Relaxed structures: Ag2GaGeTe4

One point defect at a time was put into Ag2GaGeTe4: Ga vacancy; Ge-on-Ag antisite (site 1 of 2). The perfect cell has 32 atoms. Its lattice was held, and the atoms relaxed.

A neutral Ga vacancy in Ag2GaGeTe4 (I-4), 32-atom cell, relaxed in r2SCAN:
{"group": "I-4", "cell": {"a": 9.063, "c": 24.831}, "sites": [["Ag", "4e", 0, 0, 0.2441], ["Ag", "4f", 0, 0.5, 0.0144], ["Ag", "8g", 0.2259, 0.2567, 0.1181], ["Ga", "2b", 0, 0, 0.5], ["Ga", "2c", 0, 0.5, 0.25], ["Ga", "2d", 0, 0.5, 0.75], ["Ge", "8g", 0.2396, 0.2506, 0.3766], ["Te", "8g", 0.0012, 0.7451, 0.3104], ["Te", "8g", 0.0028, 0.7556, 0.5611], ["Te", "8g", 0.0093, 0.2636, 0.8158], ["Te", "8g", 0.0295, 0.7778, 0.058]]}

A neutral Ga vacancy in Ag2GaGeTe4 (I-4), 32-atom cell, relaxed in PBEsol:
{"group": "I-4", "cell": {"a": 8.931, "c": 24.783}, "sites": [["Ag", "4e", 0, 0, 0.2459], ["Ag", "4f", 0, 0.5, 0.0122], ["Ag", "8g", 0.2278, 0.2544, 0.1181], ["Ga", "2b", 0, 0, 0.5], ["Ga", "2c", 0, 0.5, 0.25], ["Ga", "2d", 0, 0.5, 0.75], ["Ge", "8g", 0.2409, 0.2533, 0.3776], ["Te", "8g", 0.0003, 0.7512, 0.5607], ["Te", "8g", 0.0046, 0.7467, 0.3114], ["Te", "8g", 0.0055, 0.2591, 0.8158], ["Te", "8g", 0.0235, 0.7799, 0.0556]]}

A neutral Ge-on-Ag antisite (site 1 of 2) in Ag2GaGeTe4 (I-4), 32-atom cell, relaxed in r2SCAN:
{"group": "I-4", "cell": {"a": 9.063, "c": 24.831}, "sites": [["Ag", "2b", 0, 0, 0.5], ["Ag", "2c", 0, 0.5, 0.25], ["Ag", "2d", 0, 0.5, 0.75], ["Ag", "8g", 0.2458, 0.2509, 0.3693], ["Ga", "4e", 0, 0, 0.2482], ["Ga", "4f", 0, 0.5, 0.5073], ["Ge", "2a", 0, 0, 0], ["Ge", "8g", 0.2482, 0.2507, 0.1234], ["Te", "8g", 0.0033, 0.7584, 0.811], ["Te", "8g", 0.0063, 0.7445, 0.5637], ["Te", "8g", 0.0082, 0.7618, 0.309], ["Te", "8g", 0.013, 0.7284, 0.059]]}

A neutral Ge-on-Ag antisite (site 1 of 2) in Ag2GaGeTe4 (I-4), 32-atom cell, relaxed in PBEsol:
{"group": "I-4", "cell": {"a": 8.931, "c": 24.783}, "sites": [["Ag", "2b", 0, 0, 0.5], ["Ag", "2c", 0, 0.5, 0.25], ["Ag", "2d", 0, 0.5, 0.75], ["Ag", "8g", 0.2472, 0.2513, 0.3696], ["Ga", "4e", 0, 0, 0.2489], ["Ga", "4f", 0, 0.5, 0.5078], ["Ge", "2a", 0, 0, 0], ["Ge", "8g", 0.2477, 0.2502, 0.1232], ["Te", "8g", 0.0013, 0.756, 0.8106], ["Te", "8g", 0.0059, 0.7584, 0.3095], ["Te", "8g", 0.0087, 0.7482, 0.5637], ["Te", "8g", 0.0148, 0.7292, 0.0593]]}
